Relaxed structures: Si

In pure Si, one Si atom in 32 was replaced by B, P or As. All runs used one cell of 32 atoms, in which the atoms and the lattice relaxed.

B substituting for Si in Si (Fd-3m), 1 in 32, relaxed in PBE (VASP):
{"group": "I-43m", "cell": {"a": 10.829}, "sites": [["B", "2a", 0, 0, 0], ["Si", "6b", 0, 0, 0.5], ["Si", "8c", 0.1105, 0.1105, 0.1105], ["Si", "24g", 0.0016, 0.2457, 0.2457], ["Si", "24g", 0.1254, 0.3731, 0.3731]]}

P substituting for Si in Si (Fd-3m), 1 in 32, relaxed in PBE (VASP):
{"group": "I-43m", "cell": {"a": 10.906}, "sites": [["P", "2a", 0, 0, 0], ["Si", "6b", 0, 0, 0.5], ["Si", "8c", 0.1244, 0.1244, 0.1244], ["Si", "24g", 0.0017, 0.2494, 0.7506], ["Si", "24g", 0.1245, 0.3744, 0.3744]]}

As substituting for Si in Si (Fd-3m), 1 in 32, relaxed in PBE (VASP):
{"group": "I-43m", "cell": {"a": 10.938}, "sites": [["As", "2a", 0, 0, 0], ["Si", "6b", 0, 0, 0.5], ["Si", "8c", 0.1289, 0.1289, 0.1289], ["Si", "24g", 0.0015, 0.2507, 0.7493], ["Si", "24g", 0.1246, 0.3751, 0.3751]]}
